Crystal record: HfMoO5 (Amm2)

HfMoO5 was built from TiMoO5 (Pm; itself made from Ta2O5 by substitution) by replacing Ti by Hf.

Method
The geometry is from LDA (VASP, 520 eV cutoff) under symmetry constraints. Values from the machine-learned potential MACE-MPA-0 follow a separate relaxation.

Computing times, on virtual CPUs of a shared server
Method | k-points | One run
LDA (VASP) | 11×11×11 | 3.2 min on 2 CPUs
r2SCAN (VASP) | 11×11×11 | 3.2 min on 8 CPUs
MACE-MPA-0 | n/a | under 1 s on 1 CPU
One run is the wall time to compute the 7-atom cell from scratch, at fixed geometry with those k-points, plus any analysis of its bands, orbitals and charges, which differs between methods.

A machine-learned potential finds that this structure, once disturbed, distorts and gains at least 25 meV per atom. The density of states is a broadened average over interpolated bands, and can be 20% or more from the value at the Fermi level itself. The orbitals' densities at the program's own Fermi level add up to more than the LDA density of states. Two such values in three are over 10% too low, and some by half.

Structure
The crystal is orthorhombic (Amm2). Its primitive cell in extended XYZ format, in Å:
7
Lattice="3.8131 0 -0.0299 0 3.8002 0 -1.8549 0 6.5941" pbc="T T T"
O 0.995 1.9 5.253
O 0.967 1.9 1.689
O -0.91 0 5.56
O 2.865 0 0.603
O 0.98 0 3.423
Hf 0.963 0 1.282
Mo 0.994 0 5.165

Properties
Formation energy (eV/atom): LDA gives −2.862
Volume per atom (Å³): LDA gives 13.62, MACE-MPA-0 gives 14.65
Density of states at E_F (states/eV per atom): LDA gives 0.18

It has no band gap in LDA, and the states at the Fermi level are mainly O p.

Stability
At 0 K, MACE-MPA-0 finds it unstable, with imaginary vibration at the zone centre (down to 272i cm⁻¹).